Relaxed structures: CaMn2O5

A uniaxial stress strained CaMn2O5 along [001]. Positive strain is tensile. The atoms and the rest of the lattice relaxed, so that the only stress is the imposed one.

CaMn2O5 (Pmmn), spin-polarized, relaxed in r2SCAN (VASP):
{"group": "Pmmn", "origin": 2, "cell": {"a": 3.737, "b": 11.628, "c": 3.798}, "sites": [["Ca", "2a", 0.25, 0.25, 0.0345], ["Mn", "4e", 0.25, 0.5909, 0.4647], ["O", "2b", 0.25, 0.75, 0.5131], ["O", "4e", 0.25, 0.0739, 0.4846], ["O", "4e", 0.25, 0.6109, 0.0028]]}

CaMn2O5 (Pmmn), spin-polarized, relaxed in PBEsol (Quantum ESPRESSO):
{"group": "Pmmn", "origin": 2, "cell": {"a": 3.703, "b": 11.528, "c": 3.857}, "sites": [["Ca", "2a", 0.25, 0.25, 0.0504], ["Mn", "4e", 0.25, 0.5918, 0.4545], ["O", "2b", 0.25, 0.75, 0.5178], ["O", "4e", 0.25, 0.0739, 0.4788], ["O", "4e", 0.25, 0.613, 0.0066]]}

CaMn2O5 (Pmmn), +1% uniaxial strain along [001], spin-polarized, relaxed in r2SCAN (VASP):
{"group": "Pmn2_1", "cell": {"a": 3.733, "b": 3.836, "c": 11.603}, "sites": [["Ca", "2a", 0, 0.0361, 0.0001], ["Mn", "2a", 0, 0.4637, 0.6588], ["Mn", "2a", 0, 0.4639, 0.3412], ["O", "2a", 0, 0.0083, 0.3614], ["O", "2a", 0, 0.0085, 0.6386], ["O", "2a", 0, 0.4819, 0.1758], ["O", "2a", 0, 0.4819, 0.8241], ["O", "2a", 0, 0.5193, 0.5]]}

CaMn2O5 (Pmmn), +1% uniaxial strain along [001], spin-polarized, relaxed in PBEsol (Quantum ESPRESSO):
{"group": "Pmn2_1", "cell": {"a": 3.698, "b": 3.896, "c": 11.503}, "sites": [["Ca", "2a", 0, 0.0545, 0], ["Mn", "2a", 0, 0.4515, 0.3421], ["Mn", "2a", 0, 0.4518, 0.6579], ["O", "2a", 0, 0.0099, 0.3635], ["O", "2a", 0, 0.0099, 0.6365], ["O", "2a", 0, 0.478, 0.1758], ["O", "2a", 0, 0.478, 0.8242], ["O", "2a", 0, 0.5207, 0.5]]}

CaMn2O5 (Pmmn), +2% uniaxial strain along [001], spin-polarized, relaxed in r2SCAN (VASP):
{"group": "Pmmn", "origin": 2, "cell": {"a": 3.726, "b": 11.569, "c": 3.874}, "sites": [["Ca", "2a", 0.25, 0.25, 0.0475], ["Mn", "4e", 0.25, 0.5914, 0.4537], ["O", "2b", 0.25, 0.75, 0.5158], ["O", "4e", 0.25, 0.0746, 0.4835], ["O", "4e", 0.25, 0.6115, 0.0055]]}

CaMn2O5 (Pmmn), +2% uniaxial strain along [001], spin-polarized, relaxed in PBEsol (Quantum ESPRESSO):
{"group": "Pmmn", "origin": 2, "cell": {"a": 3.693, "b": 11.48, "c": 3.934}, "sites": [["Ca", "2a", 0.25, 0.25, 0.058], ["Mn", "4e", 0.25, 0.5924, 0.4494], ["O", "2b", 0.25, 0.75, 0.5236], ["O", "4e", 0.25, 0.0744, 0.477], ["O", "4e", 0.25, 0.614, 0.0134]]}

CaMn2O5 (Pmmn), +3% uniaxial strain along [001], spin-polarized, relaxed in r2SCAN (VASP):
{"group": "Pmmn", "origin": 2, "cell": {"a": 3.722, "b": 11.551, "c": 3.912}, "sites": [["Ca", "2a", 0.25, 0.25, 0.0466], ["Mn", "4e", 0.25, 0.5917, 0.4554], ["O", "2b", 0.25, 0.75, 0.5232], ["O", "4e", 0.25, 0.0746, 0.4806], ["O", "4e", 0.25, 0.6121, 0.0127]]}

CaMn2O5 (Pmmn), +3% uniaxial strain along [001], spin-polarized, relaxed in PBEsol (Quantum ESPRESSO):
{"group": "Pmmn", "origin": 2, "cell": {"a": 3.688, "b": 11.459, "c": 3.973}, "sites": [["Ca", "2a", 0.25, 0.25, 0.0612], ["Mn", "4e", 0.25, 0.5926, 0.4475], ["O", "2b", 0.25, 0.75, 0.5265], ["O", "4e", 0.25, 0.0746, 0.4762], ["O", "4e", 0.25, 0.6146, 0.017]]}

CaMn2O5 (Pmmn), +3% uniaxial strain along [001], other dimensions held, spin-polarized, relaxed in r2SCAN (VASP):
{"group": "Pmn2_1", "cell": {"a": 3.737, "b": 3.912, "c": 11.628}, "sites": [["Ca", "2a", 0, 0.0464, 0], ["Mn", "2a", 0, 0.4562, 0.6583], ["Mn", "2a", 0, 0.4566, 0.3417], ["O", "2a", 0, 0.0133, 0.6374], ["O", "2a", 0, 0.0136, 0.3626], ["O", "2a", 0, 0.4804, 0.8239], ["O", "2a", 0, 0.4808, 0.176], ["O", "2a", 0, 0.5239, 0.5]]}

CaMn2O5 (Pmmn), +3% uniaxial strain along [001], other dimensions held, spin-polarized, relaxed in PBEsol (Quantum ESPRESSO):
{"group": "Pmmn", "origin": 2, "cell": {"a": 3.703, "b": 11.528, "c": 3.973}, "sites": [["Ca", "2a", 0.25, 0.25, 0.0602], ["Mn", "4e", 0.25, 0.5927, 0.4492], ["O", "2b", 0.25, 0.75, 0.5284], ["O", "4e", 0.25, 0.0739, 0.476], ["O", "4e", 0.25, 0.6152, 0.0188]]}
